Relaxed structures: W4S3Se4Te

In W4S3Se4Te, every W atom was replaced by Nb, Mo or Sn. Each began in the structure of W4S3Se4Te, and the atoms and the lattice relaxed within its symmetry.

W4S3Se4Te (P3m1), relaxed in optB88-vdW (CP2K):
{"group": "P3m1", "cell": {"a": 3.316, "c": 26.388}, "sites": [["S", "1a", 0, 0, 0.5646], ["S", "1a", 0, 0, 0.6812], ["S", "1c", "2/3", "1/3", 0.4477], ["Se", "1a", 0, 0, 0.0559], ["Se", "1c", "2/3", "1/3", 0.3252], ["Se", "1c", "2/3", "1/3", 0.8022], ["Se", "1c", "2/3", "1/3", 0.9307], ["Te", "1a", 0, 0, 0.1936], ["W", "1a", 0, 0, 0.3899], ["W", "1a", 0, 0, 0.8664], ["W", "1c", "2/3", "1/3", 0.1197], ["W", "1c", "2/3", "1/3", 0.6229]]}

Nb4S3Se4Te (P3m1), relaxed in rev-vdW-DF2 (VASP):
{"group": "P3m1", "cell": {"a": 3.425, "c": 25.488}, "sites": [["Nb", "1a", 0, 0, 0.3911], ["Nb", "1a", 0, 0, 0.8667], ["Nb", "1c", "2/3", "1/3", 0.1171], ["Nb", "1c", "2/3", "1/3", 0.6235], ["S", "1a", 0, 0, 0.5637], ["S", "1a", 0, 0, 0.6839], ["S", "1c", "2/3", "1/3", 0.4494], ["Se", "1a", 0, 0, 0.0523], ["Se", "1c", "2/3", "1/3", 0.3232], ["Se", "1c", "2/3", "1/3", 0.8007], ["Se", "1c", "2/3", "1/3", 0.9334], ["Te", "1a", 0, 0, 0.1951]]}

Nb4S3Se4Te (P3m1), relaxed in optB88-vdW (CP2K):
{"group": "P3m1", "cell": {"a": 3.476, "c": 25.934}, "sites": [["Nb", "1a", 0, 0, 0.3927], ["Nb", "1a", 0, 0, 0.8655], ["Nb", "1c", "2/3", "1/3", 0.1175], ["Nb", "1c", "2/3", "1/3", 0.6228], ["S", "1a", 0, 0, 0.5637], ["S", "1a", 0, 0, 0.6823], ["S", "1c", "2/3", "1/3", 0.4501], ["Se", "1a", 0, 0, 0.0536], ["Se", "1c", "2/3", "1/3", 0.3256], ["Se", "1c", "2/3", "1/3", 0.8003], ["Se", "1c", "2/3", "1/3", 0.9314], ["Te", "1a", 0, 0, 0.1944]]}

Mo4S3Se4Te (P3m1), relaxed in r2SCAN+D3(BJ) (VASP):
{"group": "P3m1", "cell": {"a": 3.277, "c": 25.81}, "sites": [["Mo", "1a", 0, 0, 0.3884], ["Mo", "1a", 0, 0, 0.8675], ["Mo", "1c", "2/3", "1/3", 0.1194], ["Mo", "1c", "2/3", "1/3", 0.6235], ["S", "1a", 0, 0, 0.5646], ["S", "1a", 0, 0, 0.6825], ["S", "1c", "2/3", "1/3", 0.4468], ["Se", "1a", 0, 0, 0.0553], ["Se", "1c", "2/3", "1/3", 0.3234], ["Se", "1c", "2/3", "1/3", 0.803], ["Se", "1c", "2/3", "1/3", 0.9321], ["Te", "1a", 0, 0, 0.1934]]}

Mo4S3Se4Te (P3m1), relaxed in rev-vdW-DF2 (VASP):
{"group": "P3m1", "cell": {"a": 3.277, "c": 25.822}, "sites": [["Mo", "1a", 0, 0, 0.3884], ["Mo", "1a", 0, 0, 0.8674], ["Mo", "1c", "2/3", "1/3", 0.1197], ["Mo", "1c", "2/3", "1/3", 0.6234], ["S", "1a", 0, 0, 0.564], ["S", "1a", 0, 0, 0.6828], ["S", "1c", "2/3", "1/3", 0.4473], ["Se", "1a", 0, 0, 0.0549], ["Se", "1c", "2/3", "1/3", 0.3226], ["Se", "1c", "2/3", "1/3", 0.8021], ["Se", "1c", "2/3", "1/3", 0.9327], ["Te", "1a", 0, 0, 0.1945]]}

Mo4S3Se4Te (P3m1), relaxed in optB88-vdW (CP2K):
{"group": "P3m1", "cell": {"a": 3.332, "c": 26.282}, "sites": [["Mo", "1a", 0, 0, 0.3903], ["Mo", "1a", 0, 0, 0.8663], ["Mo", "1c", "2/3", "1/3", 0.1195], ["Mo", "1c", "2/3", "1/3", 0.6229], ["S", "1a", 0, 0, 0.5643], ["S", "1a", 0, 0, 0.6816], ["S", "1c", "2/3", "1/3", 0.4483], ["Se", "1a", 0, 0, 0.0555], ["Se", "1c", "2/3", "1/3", 0.3254], ["Se", "1c", "2/3", "1/3", 0.8018], ["Se", "1c", "2/3", "1/3", 0.9307], ["Te", "1a", 0, 0, 0.1935]]}

Sn4S3Se4Te (P3m1), unstable to distortion according to a learned potential, relaxed in r2SCAN+D3(BJ) (VASP):
{"group": "P3m1", "cell": {"a": 3.74, "c": 24.567}, "sites": [["S", "1a", 0, 0, 0.5604], ["S", "1a", 0, 0, 0.6899], ["S", "1c", "2/3", "1/3", 0.445], ["Se", "1a", 0, 0, 0.0545], ["Se", "1c", "2/3", "1/3", 0.2979], ["Se", "1c", "2/3", "1/3", 0.7986], ["Se", "1c", "2/3", "1/3", 0.9377], ["Sn", "1a", 0, 0, 0.3859], ["Sn", "1a", 0, 0, 0.8676], ["Sn", "1c", "2/3", "1/3", 0.1198], ["Sn", "1c", "2/3", "1/3", 0.625], ["Te", "1a", 0, 0, 0.2176]]}

Sn4S3Se4Te (P3m1), unstable to distortion according to a learned potential, relaxed in rev-vdW-DF2 (VASP):
{"group": "P3m1", "cell": {"a": 3.794, "c": 23.89}, "sites": [["S", "1a", 0, 0, 0.5612], ["S", "1a", 0, 0, 0.6969], ["S", "1c", "2/3", "1/3", 0.4524], ["Se", "1a", 0, 0, 0.0463], ["Se", "1c", "2/3", "1/3", 0.2995], ["Se", "1c", "2/3", "1/3", 0.7918], ["Se", "1c", "2/3", "1/3", 0.9378], ["Sn", "1a", 0, 0, 0.3907], ["Sn", "1a", 0, 0, 0.8647], ["Sn", "1c", "2/3", "1/3", 0.115], ["Sn", "1c", "2/3", "1/3", 0.6276], ["Te", "1a", 0, 0, 0.2161]]}

Sn4S3Se4Te (P3m1), unstable to distortion according to a learned potential, relaxed in optB88-vdW (CP2K):
{"group": "P3m1", "cell": {"a": 3.898, "c": 24.081}, "sites": [["S", "1a", 0, 0, 0.5603], ["S", "1a", 0, 0, 0.6971], ["S", "1c", "2/3", "1/3", 0.4548], ["Se", "1a", 0, 0, 0.047], ["Se", "1c", "2/3", "1/3", 0.2997], ["Se", "1c", "2/3", "1/3", 0.7899], ["Se", "1c", "2/3", "1/3", 0.9362], ["Sn", "1a", 0, 0, 0.394], ["Sn", "1a", 0, 0, 0.8635], ["Sn", "1c", "2/3", "1/3", 0.1144], ["Sn", "1c", "2/3", "1/3", 0.6266], ["Te", "1a", 0, 0, 0.2166]]}

Sn4S3Se4Te (P3m1), held on the lattice of W4S3Se4Te, relaxed in r2SCAN+D3(BJ) (VASP):
{"group": "P3m1", "cell": {"a": 3.274, "c": 25.955}, "sites": [["S", "1a", 0, 0, 0.5569], ["S", "1a", 0, 0, 0.6834], ["S", "1c", "2/3", "1/3", 0.4551], ["Se", "1a", 0, 0, 0.0441], ["Se", "1c", "2/3", "1/3", 0.3178], ["Se", "1c", "2/3", "1/3", 0.789], ["Se", "1c", "2/3", "1/3", 0.9406], ["Sn", "1a", 0, 0, 0.3926], ["Sn", "1a", 0, 0, 0.8647], ["Sn", "1c", "2/3", "1/3", 0.1173], ["Sn", "1c", "2/3", "1/3", 0.6201], ["Te", "1a", 0, 0, 0.2184]]}

Sn4S3Se4Te (P3m1), held on the lattice of W4S3Se4Te, relaxed in rev-vdW-DF2 (VASP):
{"group": "P3m1", "cell": {"a": 3.277, "c": 25.965}, "sites": [["S", "1a", 0, 0, 0.5561], ["S", "1a", 0, 0, 0.6857], ["S", "1c", "2/3", "1/3", 0.4607], ["Se", "1a", 0, 0, 0.0394], ["Se", "1c", "2/3", "1/3", 0.3133], ["Se", "1c", "2/3", "1/3", 0.7829], ["Se", "1c", "2/3", "1/3", 0.9448], ["Sn", "1a", 0, 0, 0.3968], ["Sn", "1a", 0, 0, 0.8627], ["Sn", "1c", "2/3", "1/3", 0.1166], ["Sn", "1c", "2/3", "1/3", 0.6205], ["Te", "1a", 0, 0, 0.2204]]}

Sn4S3Se4Te (P3m1), held on the lattice of W4S3Se4Te, relaxed in optB88-vdW (CP2K):
{"group": "P3m1", "cell": {"a": 3.316, "c": 26.382}, "sites": [["S", "1a", 0, 0, 0.557], ["S", "1a", 0, 0, 0.6851], ["S", "1c", "2/3", "1/3", 0.4634], ["Se", "1a", 0, 0, 0.0375], ["Se", "1c", "2/3", "1/3", 0.3186], ["Se", "1c", "2/3", "1/3", 0.7814], ["Se", "1c", "2/3", "1/3", 0.9425], ["Sn", "1a", 0, 0, 0.4005], ["Sn", "1a", 0, 0, 0.8604], ["Sn", "1c", "2/3", "1/3", 0.1139], ["Sn", "1c", "2/3", "1/3", 0.6207], ["Te", "1a", 0, 0, 0.2191]]}
